Relaxed structures: CaTiO3

One point defect at a time was put into CaTiO3: O vacancy; Ca vacancy; Ti-on-Ca antisite. The perfect cell has 40 atoms. Its lattice was held, and the atoms relaxed.

A neutral O vacancy in CaTiO3 (Pm-3m), 40-atom cell, relaxed in PBEsol:
{"group": "P4/mmm", "cell": {"a": 7.682, "c": 7.682}, "sites": [["Ca", "4j", 0.2529, 0.2529, 0], ["Ca", "4k", 0.2663, 0.2663, 0.5], ["O", "1b", 0, 0, 0.5], ["O", "1c", 0.5, 0.5, 0], ["O", "1d", 0.5, 0.5, 0.5], ["O", "2e", 0, 0.5, 0.5], ["O", "2f", 0, 0.5, 0], ["O", "8s", 0, 0.2457, 0.2263], ["O", "8t", 0.2502, 0.5, 0.2552], ["Ti", "2g", 0, 0, 0.257], ["Ti", "2h", 0.5, 0.5, 0.248], ["Ti", "4i", 0, 0.5, 0.246]]}

A neutral Ca vacancy in CaTiO3 (Pm-3m), 40-atom cell, relaxed in PBEsol:
{"group": "Pm-3m", "cell": {"a": 7.682}, "sites": [["Ca", "1b", 0.5, 0.5, 0.5], ["Ca", "3c", 0, 0.5, 0.5], ["Ca", "3d", 0, 0, 0.5], ["O", "12i", 0, 0.2612, 0.2612], ["O", "12j", 0.2534, 0.2534, 0.5], ["Ti", "8g", 0.2481, 0.2481, 0.2481]]}

A neutral Ti-on-Ca antisite in CaTiO3 (Pm-3m), 40-atom cell, spin-polarized, relaxed in PBEsol:
{"group": "Pm-3m", "cell": {"a": 7.682}, "sites": [["Ca", "1b", 0.5, 0.5, 0.5], ["Ca", "3c", 0, 0.5, 0.5], ["Ca", "3d", 0, 0, 0.5], ["O", "12i", 0, 0.2464, 0.2464], ["O", "12j", 0.2486, 0.2486, 0.5], ["Ti", "1a", 0, 0, 0], ["Ti", "8g", 0.2493, 0.2493, 0.2493]]}
